Relaxed structures: ZrWP2O2

In ZrWP2O2, every P atom was replaced by N, As or Sb. Each began in the structure of ZrWP2O2, and the atoms and the lattice relaxed within its symmetry.

ZrWAs2O2 (Cm), held on the lattice of ZrWP2O2, relaxed in PBE:
{"group": "Cm", "cell": {"a": 17.062, "b": 3.754, "c": 7.374, "beta": 105.82}, "sites": [["As", "2a", 0.0568, 0.5, 0.7531], ["As", "2a", 0.2431, 0.5, 0.1641], ["As", "2a", 0.2973, 0, 0.8759], ["As", "2a", 0.4276, 0, 0.0936], ["O", "2a", 0.1013, 0, 0.2569], ["O", "2a", 0.1978, 0.5, 0.5384], ["O", "2a", 0.3418, 0, 0.4764], ["O", "2a", 0.4135, 0.5, 0.7129], ["W", "2a", 0.1989, 0.5, 0.8248], ["W", "2a", 0.414, 0, 0.7203], ["Zr", "2a", 0.0846, 0.5, 0.1336], ["Zr", "2a", 0.2234, 0, 0.4501]]}
